Computed properties of Ru2AgCu (P4mm)

This crystal was modelled from Ru2PtCu (P4mm; itself made from Pt by substitution) by replacing Pt by Ag.

Method
The geometry is from PBEsol (VASP, 500 eV cutoff) under symmetry constraints. Values from the machine-learned potential MACE-MPA-0 follow a separate relaxation.

Computing times, on virtual CPUs of a shared server
Method | k-points | One run
PBEsol (VASP) | 14×14×5 | 1.8 min on 1 CPU
LAK (VASP) | 14×14×5 | 6.2 min on 1 CPU
MACE-MPA-0 | n/a | under 1 s on 1 CPU
One run is the wall time to compute the 4-atom cell from scratch, at fixed geometry with those k-points, plus any analysis of its bands, orbitals and charges, which differs between methods.

PBEsol: This metal's phonons change too much with the k-mesh or smearing to give. The plasma energy is the unscreened one, from the bands' slopes on the Fermi surface, which was sampled on a fine grid of its own, and not on the k-mesh. It is not the plasmon's energy, which is shifted by transitions between bands. Among metals that have been measured, Drude fits to optical data mostly come within 10% of such values for simple and noble metals. They are up to about 40% lower for transition metals and their compounds, and lower still for strongly correlated ones. The mean over directions is a root mean square, and can be far from the value in any one direction: here the values in the basal plane and along c differ by a factor of up to 1.5. The product ρλ of resistivity and mean free path follows from the Fermi surface alone, which was sampled on a fine grid of its own, and not on the k-mesh. It assumes one mean free path λ for all electrons, and gives neither ρ nor λ by itself. The smaller it is, the less resistivity a thin film's or wire's surfaces add. As a guide to real films it is rough: among metals that have been measured, fits to resistivity against thickness match it for some, and are larger for most, at times tenfold. The mean over directions is a harmonic one, and can be far from the value in any one direction: here the values in the basal plane and along c differ by a factor of up to 2.2.

Structure
The crystal is tetragonal (P4mm). Its primitive cell in fractional coordinates:
a, b, c = 2.725, 2.725, 7.433 Å; α, β, γ = 90°, 90°, 90°
Cu 0.5 0.5 0.7391
Ru 0.5 0.5 0.2745
Ru 0 0 0.497
Ag 0 0 0.9894

Properties
Property | Method and value
Formation energy (eV/atom) | PBEsol gives 0.236, MACE-MPA-0 gives 0.233
Volume per atom (Å³) | PBEsol gives 13.80, MACE-MPA-0 gives 14.58
Drude plasma energy (mean over directions), in eV | PBEsol gives 5.86
Resistivity times mean free path, ρλ (mean over directions), in 10⁻¹⁶ Ω m² | PBEsol gives 7.04

It has no band gap in PBEsol, and the states at the Fermi level are mainly Ru d.

Stability
At 0 K, PBEsol finds no imaginary vibration at the zone centre. In PBEsol it is unstable against its elements.